Relaxed structures: TiTa3Co7Cu

One point defect at a time was put into TiTa3Co7Cu: Co vacancy (next to 6 Co); Co-on-Ta antisite (next to 12 Co, 3 Ta and 1 Ti). The perfect cell has 36 atoms. Its lattice was held, and the atoms relaxed.

A neutral Co vacancy (next to 6 Co) in TiTa3Co7Cu (P3m1), 36-atom cell, spin-polarized, relaxed in r2SCAN (doubtful):
{"group": "P31m", "cell": {"a": 8.202, "c": 7.926}, "sites": [["Co", "2b", "1/3", "2/3", 0.9982], ["Co", "3c", 0, 0.1676, 0.2418], ["Co", "3c", 0, 0.8329, 0.7569], ["Co", "6d", 0.1629, 0.4957, 0.252], ["Co", "6d", 0.1634, 0.6685, 0.7491], ["Cu", "1a", 0, 0, 0.4996], ["Cu", "2b", "1/3", "2/3", 0.5011], ["Ta", "3c", 0, 0.3312, 0.9377], ["Ta", "3c", 0, 0.662, 0.0629], ["Ta", "3c", 0, 0.6681, 0.4285], ["Ti", "3c", 0, 0.3377, 0.5703]]}

A neutral Co vacancy (next to 6 Co) in TiTa3Co7Cu (P3m1), 36-atom cell, spin-polarized, relaxed in PBEsol:
{"group": "P31m", "cell": {"a": 8.182, "c": 7.594}, "sites": [["Co", "2b", "1/3", "2/3", 0.0032], ["Co", "3c", 0, 0.1629, 0.2275], ["Co", "3c", 0, 0.8375, 0.7599], ["Co", "6d", 0.1651, 0.4943, 0.252], ["Co", "6d", 0.1654, 0.6701, 0.7542], ["Cu", "1a", 0, 0, 0.4956], ["Cu", "2b", "1/3", "2/3", 0.5027], ["Ta", "3c", 0, 0.3311, 0.9354], ["Ta", "3c", 0, 0.6612, 0.0609], ["Ta", "3c", 0, 0.6655, 0.4404], ["Ti", "3c", 0, 0.3337, 0.5608]]}

A neutral Co-on-Ta antisite (next to 12 Co, 3 Ta and 1 Ti) in TiTa3Co7Cu (P3m1), 36-atom cell, spin-polarized, relaxed in r2SCAN (doubtful):
{"group": "P31m", "cell": {"a": 8.202, "c": 7.926}, "sites": [["Co", "1a", 0, 0, 0.9353], ["Co", "3c", 0, 0.4969, 0.749], ["Co", "3c", 0, 0.6671, 0.9989], ["Co", "3c", 0, 0.8365, 0.2496], ["Co", "6d", 0.1634, 0.3347, 0.7509], ["Co", "6d", 0.1698, 0.6646, 0.2502], ["Cu", "3c", 0, 0.6685, 0.5005], ["Ta", "2b", "1/3", "2/3", 0.9446], ["Ta", "3c", 0, 0.3145, 0.0556], ["Ta", "3c", 0, 0.3329, 0.4235], ["Ti", "1a", 0, 0, 0.5947], ["Ti", "2b", "1/3", "2/3", 0.5716]]}

A neutral Co-on-Ta antisite (next to 12 Co, 3 Ta and 1 Ti) in TiTa3Co7Cu (P3m1), 36-atom cell, spin-polarized, relaxed in PBEsol:
{"group": "P31m", "cell": {"a": 8.182, "c": 7.594}, "sites": [["Co", "1a", 0, 0, 0.9424], ["Co", "3c", 0, 0.4974, 0.7486], ["Co", "3c", 0, 0.6639, 0.0001], ["Co", "3c", 0, 0.8373, 0.2488], ["Co", "6d", 0.1654, 0.3349, 0.7526], ["Co", "6d", 0.169, 0.6653, 0.2478], ["Cu", "3c", 0, 0.6698, 0.4991], ["Ta", "2b", "1/3", "2/3", 0.9448], ["Ta", "3c", 0, 0.3108, 0.0502], ["Ta", "3c", 0, 0.3353, 0.4284], ["Ti", "1a", 0, 0, 0.5958], ["Ti", "2b", "1/3", "2/3", 0.5721]]}
